Computed properties of Mg4ZnCdSe6 (C2/m)

This crystal was modelled from Mg2CdO3 (P-3m1) by replacing 50% of the Cd by Zn in an ordered pattern, then replacing O by Se.

How was it computed?
We optimised the atoms and lattice with plane-wave PBEsol in our DFT code, keeping the symmetry. For comparison we relaxed it with the hybrid HSE06 (our DFT code).

Computing times, on virtual CPUs of a shared AMD EPYC server
Method | k-points | One run
PBEsol (our DFT code) | 7×4×7 | 92 s on 1 CPU
r2SCAN (our DFT code) | 7×4×7 | 1.8 min on 1 CPU
HSE06 (our DFT code) | 4×3×4 | 2 min on 2 CPUs
Hartree-Fock (our DFT code) | 4×3×4 | 3.7 min on 2 CPUs
One run is the wall time to compute the 12-atom cell from scratch, at fixed geometry with those k-points, plus any analysis of its bands, orbitals and charges, which differs between methods. Semilocal runs correct the energies, forces and stresses of HSE06 (our DFT code) and Hartree-Fock (our DFT code) for a coarse k-mesh, and a single run's time leaves them out.

The HSE06 k-mesh is coarse, which can put its gap about 0.05 eV off.

Where are the atoms?
The crystal is monoclinic (C2/m). Its primitive cell in extended XYZ format, in Å:
12
Lattice="-3.8606 0 0 0 6.6928 0.0076 1.9303 -3.3568 -9.4337" pbc="T T T"
Se -1.93 3.368 -4.68
Se 0 -0.032 -4.746
Se -1.93 5.641 -1.532
Se 0 2.137 -1.589
Se 0 -2.304 -7.895
Se -1.93 1.199 -7.837
Mg -1.93 -1.13 -6.329
Mg 0 2.237 -6.236
Mg 0 4.466 -3.097
Mg -1.93 1.099 -3.19
Zn 0 0 0
Cd -1.93 3.346 0.004

What does the calculation predict?
Property | Method and value
Band gap (eV) | PBEsol gives 0.77, HSE06 gives 1.65
Formation energy (eV/atom) | PBEsol gives −0.971, HSE06 gives −1.114
Volume per atom (Å³) | PBEsol gives 20.30, HSE06 gives 20.64
Bulk modulus (GPa) | PBEsol gives 68, HSE06 gives 68

In PBEsol the gap is nearly direct; the valence edge is mainly Se p. Hartree-Fock typically makes a semiconductor's gap 5.9 eV too wide. Hartree-Fock in our DFT code disagrees on the band gap, giving 7.37 eV. VdW-DF2 in the program VASP disagrees on the volume per atom, giving 23.71 Å³. Local-orbital PBEsol in the program CP2K has no result, as its relaxation didn't settle in 14 steps.

What is known of its stability?
At 0 K, PBEsol finds no imaginary vibration at the zone centre, though Hartree-Fock in our DFT code finds it unstable, with imaginary vibration at the zone centre (down to 65i cm⁻¹).